Relaxed structures: ScAu2

In ScAu2, one Sc atom in 9 was replaced by Mg or Ti. All runs used one cell of 27 atoms, in which the atoms and the lattice relaxed.

Mg substituting for Sc in ScAu2 (I4/mmm), 1 in 9, relaxed in PBEsol (Quantum ESPRESSO):
{"group": "I4/mmm", "cell": {"a": 10.497, "c": 8.691}, "sites": [["Au", "4e", 0, 0, 0.3353], ["Au", "16m", 0.1672, 0.1672, 0.1632], ["Au", "16n", 0, 0.3335, 0.3368], ["Mg", "2a", 0, 0, 0], ["Sc", "8h", 0.1668, 0.1668, 0.5], ["Sc", "8i", 0, 0.3317, 0]]}

Ti substituting for Sc in ScAu2 (I4/mmm), 1 in 9, relaxed in PBEsol (Quantum ESPRESSO):
{"group": "I4/mmm", "cell": {"a": 10.48, "c": 8.663}, "sites": [["Au", "4e", 0, 0, 0.3352], ["Au", "16m", 0.1642, 0.1642, 0.1633], ["Au", "16n", 0, 0.3341, 0.3363], ["Sc", "8h", 0.1671, 0.1671, 0.5], ["Sc", "8i", 0, 0.333, 0], ["Ti", "2a", 0, 0, 0]]}
